Relaxed structures: IrRh

In IrRh, every Ir atom was replaced by Li, Pt or Au. Each began in the structure of IrRh, and the atoms and the lattice relaxed within its symmetry.

IrRh (P-6m2), relaxed in AM05 (VASP):
{"group": "P-6m2", "cell": {"a": 2.697, "c": 4.361}, "sites": [["Ir", "1d", "1/3", "2/3", 0.5], ["Rh", "1a", 0, 0, 0]]}

IrRh (P-6m2), relaxed in r2SCAN+rVV10 (VASP):
{"group": "P-6m2", "cell": {"a": 2.714, "c": 4.385}, "sites": [["Ir", "1d", "1/3", "2/3", 0.5], ["Rh", "1a", 0, 0, 0]]}

IrRh (P-6m2), relaxed in mBEEF (VASP):
{"group": "P-6m2", "cell": {"a": 2.684, "c": 4.339}, "sites": [["Ir", "1d", "1/3", "2/3", 0.5], ["Rh", "1a", 0, 0, 0]]}

IrRh (P-6m2), relaxed in HSE06 (our DFT code):
{"group": "P-6m2", "cell": {"a": 2.699, "c": 4.36}, "sites": [["Ir", "1d", "1/3", "2/3", 0.5], ["Rh", "1a", 0, 0, 0]]}

IrRh (P-6m2), relaxed in HISS (our DFT code):
{"group": "P-6m2", "cell": {"a": 2.691, "c": 4.327}, "sites": [["Ir", "1d", "1/3", "2/3", 0.5], ["Rh", "1a", 0, 0, 0]]}

IrRh (P-6m2), relaxed in optB88-vdW (CP2K):
{"group": "P-6m2", "cell": {"a": 2.741, "c": 4.432}, "sites": [["Ir", "1d", "1/3", "2/3", 0.5], ["Rh", "1a", 0, 0, 0]]}

LiRh (P-6m2), relaxed in r2SCAN (our DFT code) (doubtful: two programs disagree under PBEsol):
{"group": "P-6m2", "cell": {"a": 2.644, "c": 4.321}, "sites": [["Li", "1d", "1/3", "2/3", 0.5], ["Rh", "1a", 0, 0, 0]]}

LiRh (P-6m2), relaxed in r2SCAN+rVV10 (VASP):
{"group": "P-6m2", "cell": {"a": 2.64, "c": 4.312}, "sites": [["Li", "1d", "1/3", "2/3", 0.5], ["Rh", "1a", 0, 0, 0]]}

LiRh (P-6m2), relaxed in HSE06 (our DFT code):
{"group": "P-6m2", "cell": {"a": 2.641, "c": 4.273}, "sites": [["Li", "1d", "1/3", "2/3", 0.5], ["Rh", "1a", 0, 0, 0]]}

LiRh (P-6m2), relaxed in HISS (our DFT code):
{"group": "P-6m2", "cell": {"a": 2.643, "c": 4.24}, "sites": [["Li", "1d", "1/3", "2/3", 0.5], ["Rh", "1a", 0, 0, 0]]}

PtRh (P-6m2), relaxed in r2SCAN (our DFT code):
{"group": "P-6m2", "cell": {"a": 2.722, "c": 4.552}, "sites": [["Pt", "1d", "1/3", "2/3", 0.5], ["Rh", "1a", 0, 0, 0]]}

PtRh (P-6m2), relaxed in PBEsol (our DFT code):
{"group": "P-6m2", "cell": {"a": 2.713, "c": 4.505}, "sites": [["Pt", "1d", "1/3", "2/3", 0.5], ["Rh", "1a", 0, 0, 0]]}

PtRh (P-6m2), relaxed in AM05 (VASP):
{"group": "P-6m2", "cell": {"a": 2.706, "c": 4.494}, "sites": [["Pt", "1d", "1/3", "2/3", 0.5], ["Rh", "1a", 0, 0, 0]]}

PtRh (P-6m2), relaxed in r2SCAN+rVV10 (VASP):
{"group": "P-6m2", "cell": {"a": 2.719, "c": 4.545}, "sites": [["Pt", "1d", "1/3", "2/3", 0.5], ["Rh", "1a", 0, 0, 0]]}

PtRh (P-6m2), relaxed in mBEEF (VASP):
{"group": "P-6m2", "cell": {"a": 2.681, "c": 4.539}, "sites": [["Pt", "1d", "1/3", "2/3", 0.5], ["Rh", "1a", 0, 0, 0]]}

PtRh (P-6m2), relaxed in HSE06 (our DFT code):
{"group": "P-6m2", "cell": {"a": 2.69, "c": 4.621}, "sites": [["Pt", "1d", "1/3", "2/3", 0.5], ["Rh", "1a", 0, 0, 0]]}

PtRh (P-6m2), relaxed in HISS (our DFT code):
{"group": "P-6m2", "cell": {"a": 2.664, "c": 4.702}, "sites": [["Pt", "1d", "1/3", "2/3", 0.5], ["Rh", "1a", 0, 0, 0]]}

PtRh (P-6m2), relaxed in optB88-vdW (CP2K):
{"group": "P-6m2", "cell": {"a": 2.759, "c": 4.582}, "sites": [["Pt", "1d", "1/3", "2/3", 0.5], ["Rh", "1a", 0, 0, 0]]}

AuRh (P-6m2), spin-polarized, relaxed in r2SCAN (our DFT code):
{"group": "P-6m2", "cell": {"a": 2.795, "c": 4.673}, "sites": [["Au", "1d", "1/3", "2/3", 0.5], ["Rh", "1a", 0, 0, 0]]}

AuRh (P-6m2), spin-polarized, relaxed in PBEsol (our DFT code):
{"group": "P-6m2", "cell": {"a": 2.766, "c": 4.633}, "sites": [["Au", "1d", "1/3", "2/3", 0.5], ["Rh", "1a", 0, 0, 0]]}

AuRh (P-6m2), spin-polarized, relaxed in r2SCAN+rVV10 (VASP):
{"group": "P-6m2", "cell": {"a": 2.79, "c": 4.658}, "sites": [["Au", "1d", "1/3", "2/3", 0.5], ["Rh", "1a", 0, 0, 0]]}

AuRh (P-6m2), spin-polarized, relaxed in HSE06 (our DFT code):
{"group": "P-6m2", "cell": {"a": 2.796, "c": 4.749}, "sites": [["Au", "1d", "1/3", "2/3", 0.5], ["Rh", "1a", 0, 0, 0]]}

AuRh (P-6m2), spin-polarized, relaxed in HISS (our DFT code):
{"group": "P-6m2", "cell": {"a": 2.794, "c": 4.788}, "sites": [["Au", "1d", "1/3", "2/3", 0.5], ["Rh", "1a", 0, 0, 0]]}

AuRh (P-6m2), held on the lattice of IrRh, spin-polarized, relaxed in r2SCAN (our DFT code):
{"group": "P-6m2", "cell": {"a": 2.715, "c": 4.385}, "sites": [["Au", "1d", "1/3", "2/3", 0.5], ["Rh", "1a", 0, 0, 0]]}

AuRh (P-6m2), held on the lattice of IrRh, spin-polarized, relaxed in PBEsol (our DFT code):
{"group": "P-6m2", "cell": {"a": 2.703, "c": 4.368}, "sites": [["Au", "1d", "1/3", "2/3", 0.5], ["Rh", "1a", 0, 0, 0]]}

AuRh (P-6m2), held on the lattice of IrRh, spin-polarized, relaxed in r2SCAN+rVV10 (VASP):
{"group": "P-6m2", "cell": {"a": 2.714, "c": 4.385}, "sites": [["Au", "1d", "1/3", "2/3", 0.5], ["Rh", "1a", 0, 0, 0]]}

AuRh (P-6m2), held on the lattice of IrRh, spin-polarized, relaxed in HSE06 (our DFT code):
{"group": "P-6m2", "cell": {"a": 2.699, "c": 4.36}, "sites": [["Au", "1d", "1/3", "2/3", 0.5], ["Rh", "1a", 0, 0, 0]]}

AuRh (P-6m2), held on the lattice of IrRh, spin-polarized, relaxed in HISS (our DFT code):
{"group": "P-6m2", "cell": {"a": 2.692, "c": 4.326}, "sites": [["Au", "1d", "1/3", "2/3", 0.5], ["Rh", "1a", 0, 0, 0]]}
